Relaxed structures: Mg2AgGaTe3Se

The Mg and Ag atoms of Mg2AgGaTe3Se were arranged in different patterns on the sites that they share. All patterns used one cell of 16 atoms with 6 of these sites, and the atoms and the lattice relaxed.

Mg2AgGaTe3Se (Cm), Cm order with 67% unlike pairs, relaxed in HSE06 (VASP):
{"group": "Cm", "cell": {"a": 8.943, "b": 8.968, "c": 7.508, "beta": 125.85}, "sites": [["Ag", "2a", 0.4867, 0.5, 0.9886], ["Ga", "2a", 0.0064, 0.5, 0.9935], ["Mg", "4b", 0.0044, 0.2647, 0.5126], ["Se", "2a", 0.1118, 0.5, 0.7571], ["Te", "2a", 0.1431, 0, 0.7515], ["Te", "4b", 0.1217, 0.2612, 0.242]]}

Mg2AgGaTe3Se (Cm), Cm order with 67% unlike pairs, relaxed in PBEsol (VASP):
{"group": "Cm", "cell": {"a": 8.834, "b": 8.891, "c": 7.48, "beta": 125.6}, "sites": [["Ag", "2a", 0.4872, 0.5, 0.9865], ["Ga", "2a", 0.0073, 0.5, 0.9953], ["Mg", "4b", 0.0041, 0.2659, 0.5132], ["Se", "2a", 0.1184, 0.5, 0.7622], ["Te", "2a", 0.1408, 0, 0.7521], ["Te", "4b", 0.119, 0.2575, 0.2388]]}

Mg2AgGaTe3Se (Cm), Cm order with 67% unlike pairs, relaxed in r2SCAN (VASP):
{"group": "Cm", "cell": {"a": 8.938, "b": 8.961, "c": 7.499, "beta": 125.91}, "sites": [["Ag", "2a", 0.4864, 0.5, 0.9878], ["Ga", "2a", 0.0066, 0.5, 0.9938], ["Mg", "4b", 0.0046, 0.265, 0.5129], ["Se", "2a", 0.1125, 0.5, 0.7576], ["Te", "2a", 0.1425, 0, 0.7515], ["Te", "4b", 0.1214, 0.2605, 0.2417]]}

Mg2AgGaTe3Se (P1), relaxed in HSE06 (VASP):
16
Lattice="-3.1478 -3.1327 -6.2851 -3.0983 -3.1525 6.2697 -6.186 6.2248 -0.038" pbc="T T T"
Ag -9.258 0.041 -3.112
Mg -6.317 3.007 -3.097
Te -4.6 -1.689 -1.574
Se -7.819 1.636 -1.512
Mg -6.293 0.051 -0.112
Ga -9.249 3.03 -0.078
Te -7.832 -1.666 1.476
Te -1.616 -1.635 1.503
Te -10.788 1.553 1.454
Te -4.572 1.583 1.481
Ag -6.14 -3.081 3.185
Mg -3.199 -0.115 3.199
Te -7.668 1.414 4.684
Se -4.701 -1.486 4.784
Mg -3.175 -3.072 6.184
Ga -6.131 -0.093 6.218

Mg2AgGaTe3Se (P1), relaxed in PBEsol (VASP):
16
Lattice="-3.1207 -3.1076 -6.2115 -3.0855 -3.1418 6.2106 -6.1622 6.205 -0.0378" pbc="T T T"
Ag -9.208 0.058 -3.065
Mg -6.293 3.001 -3.062
Te -4.549 -1.659 -1.571
Se -7.803 1.619 -1.506
Mg -6.258 0.055 -0.115
Ga -9.204 3.029 -0.066
Te -4.593 -4.624 1.507
Te -7.766 -1.661 1.493
Te -4.571 1.603 1.489
Te -7.744 4.566 1.474
Ag -6.11 -3.062 3.165
Mg -3.194 -0.119 3.168
Te -7.613 1.426 4.621
Se -4.704 -1.501 4.724
Mg -3.16 -3.064 6.115
Ga -6.105 -0.091 6.164

Mg2AgGaTe3Se (P1), relaxed in r2SCAN (VASP):
16
Lattice="-3.1416 -3.1299 -6.2728 -3.0955 -3.1497 6.2591 -6.1829 6.2251 -0.0363" pbc="T T T"
Ag -9.246 0.05 -3.101
Mg -6.314 3.008 -3.09
Te -4.589 -1.683 -1.577
Se -7.812 1.636 -1.509
Mg -6.287 0.051 -0.115
Ga -9.241 3.031 -0.075
Te -7.82 -1.663 1.481
Te -10.786 1.56 1.459
Te -4.576 1.587 1.484
Te -7.793 4.589 1.47
Ag -6.132 -3.073 3.183
Mg -3.2 -0.115 3.194
Te -7.658 1.42 4.671
Se -4.697 -1.487 4.775
Mg -3.173 -3.071 6.169
Ga -6.127 -0.091 6.209

Mg2AgGaTe3Se (Cm), Cm order with 50% unlike pairs, relaxed in HSE06 (VASP):
{"group": "Cm", "cell": {"a": 12.569, "b": 8.88, "c": 8.769, "beta": 90.48}, "sites": [["Ag", "4b", 0.242, 0.2373, 0.7495], ["Ga", "2a", 0.0014, 0, 0.5103], ["Ga", "2a", 0.0027, 0.5, 0.0083], ["Mg", "2a", 0.0055, 0, 0.9763], ["Mg", "2a", 0.0074, 0.5, 0.4978], ["Mg", "4b", 0.2469, 0.264, 0.2495], ["Se", "2a", 0.115, 0, 0.7316], ["Se", "2a", 0.1218, 0.5, 0.243], ["Te", "2a", 0.1237, 0, 0.2591], ["Te", "2a", 0.1242, 0.5, 0.7699], ["Te", "4b", 0.38, 0.2592, 0.5012], ["Te", "4b", 0.3803, 0.2399, 0.0015]]}

Mg2AgGaTe3Se (Cm), Cm order with 50% unlike pairs, relaxed in PBEsol (VASP):
{"group": "Cm", "cell": {"a": 12.397, "b": 8.851, "c": 8.739, "beta": 90.51}, "sites": [["Ag", "4b", 0.2409, 0.238, 0.7489], ["Ga", "2a", 0.0017, 0, 0.5109], ["Ga", "2a", 0.0021, 0.5, 0.0085], ["Mg", "2a", 0.0068, 0, 0.9744], ["Mg", "2a", 0.0078, 0.5, 0.5004], ["Mg", "4b", 0.247, 0.2648, 0.2492], ["Se", "2a", 0.1199, 0, 0.7304], ["Se", "2a", 0.1206, 0.5, 0.2443], ["Te", "2a", 0.1236, 0, 0.2587], ["Te", "2a", 0.1277, 0.5, 0.7719], ["Te", "4b", 0.3785, 0.2592, 0.5049], ["Te", "4b", 0.3786, 0.2403, 0.9974]]}

Mg2AgGaTe3Se (Cm), Cm order with 50% unlike pairs, relaxed in r2SCAN (VASP):
{"group": "Cm", "cell": {"a": 12.539, "b": 8.874, "c": 8.768, "beta": 90.45}, "sites": [["Ag", "4b", 0.2418, 0.2367, 0.7491], ["Ga", "2a", 0.001, 0, 0.5105], ["Ga", "2a", 0.003, 0.5, 0.0087], ["Mg", "2a", 0.0057, 0, 0.9759], ["Mg", "2a", 0.008, 0.5, 0.4988], ["Mg", "4b", 0.2466, 0.2642, 0.2493], ["Se", "2a", 0.1154, 0, 0.7313], ["Se", "2a", 0.122, 0.5, 0.2441], ["Te", "2a", 0.1237, 0, 0.2588], ["Te", "2a", 0.1255, 0.5, 0.7708], ["Te", "4b", 0.3796, 0.2586, 0.5017], ["Te", "4b", 0.3799, 0.2399, 0.0005]]}

Mg2AgGaTe3Se (Cc), relaxed in PBEsol (VASP):
{"group": "Cc", "cell": {"a": 12.404, "b": 8.798, "c": 8.784, "beta": 90.46}, "sites": [["Ag", "4a", 0.4969, 0.0148, 0.2481], ["Ga", "4a", 0.2527, 0.2661, 0.0093], ["Mg", "4a", 0.258, 0.2534, 0.4885], ["Mg", "4a", 0.4921, 0.4838, 0.2495], ["Se", "4a", 0.3685, 0.2498, 0.2373], ["Te", "4a", 0.1243, 0.4959, 0.9998], ["Te", "4a", 0.1315, 0.0142, 0.0017], ["Te", "4a", 0.376, 0.2465, 0.7659]]}

Mg2AgGaTe3Se (Cc), relaxed in r2SCAN (VASP):
{"group": "Cc", "cell": {"a": 12.533, "b": 8.839, "c": 8.802, "beta": 90.44}, "sites": [["Ag", "4a", 0.4963, 0.015, 0.2483], ["Ga", "4a", 0.2529, 0.2664, 0.0094], ["Mg", "4a", 0.2575, 0.2526, 0.488], ["Mg", "4a", 0.4925, 0.4843, 0.2496], ["Se", "4a", 0.3675, 0.2535, 0.2376], ["Te", "4a", 0.1268, 0.4962, 0], ["Te", "4a", 0.1315, 0.0146, 0.0017], ["Te", "4a", 0.3749, 0.2486, 0.7653]]}
